Crystal record: Zn4Ag3 (I4/mmm)

This crystal was modelled from Mg4Ag3 (I4/mmm) by replacing Mg by Zn.

VASP relaxed the cell in r2SCAN, with PBE PAW potentials (Zn, Ag), a 520 eV cutoff, Gaussian smearing of 0.1 eV. A copy was also relaxed with PBEsol (VASP) and the machine-learned potential PET-OMAD-S.

Computing times, on virtual CPUs of a shared Intel Xeon server
Method | k-points | One run
r2SCAN (VASP) | 11×11×11 | 4.8 min on 8 CPUs
PBEsol (VASP) | 11×11×11 | 3.4 min on 1 CPU
OFR2 (VASP) | 11×11×11 | 3.8 min on 4 CPUs
PET-OMAD-S | n/a | under 1 s on 1 CPU
One run is the wall time to compute the 7-atom cell from scratch, at fixed geometry with those k-points, plus any analysis of its bands, orbitals and charges, which differs between methods.

A machine-learned potential finds that this structure, once disturbed, distorts and gains at least 13 meV per atom. The density of states is a broadened average over interpolated bands, and can be 20% or more from the value at the Fermi level itself.

The crystal is tetragonal (I4/mmm). Its primitive cell in extended XYZ format, in Å:
7
Lattice="0 -3.0586 0 -3.0586 0 0 1.5293 -1.5293 -11.4711" pbc="T T T"
Zn -1.529 -1.529 -4.972
Zn 0 -3.059 -6.499
Zn -1.529 -1.529 -1.647
Zn 0 -3.059 -9.824
Ag 0 0 0
Ag -1.529 -1.529 -8.165
Ag 0 -3.059 -3.306

Formation energy (eV/atom): r2SCAN gives −0.023, PBEsol gives −0.050, PET-OMAD-S gives −0.066
Volume per atom (Å³): r2SCAN gives 15.33, PBEsol gives 15.00, PET-OMAD-S gives 14.94
Density of states at E_F (states/eV per atom): r2SCAN gives 0.22, PBEsol gives 0.22

It has no band gap in r2SCAN, and the states at the Fermi level are mainly Zn p, Ag d and Ag p.

At 0 K, PET-OMAD-S finds almost no stiffness against one strain.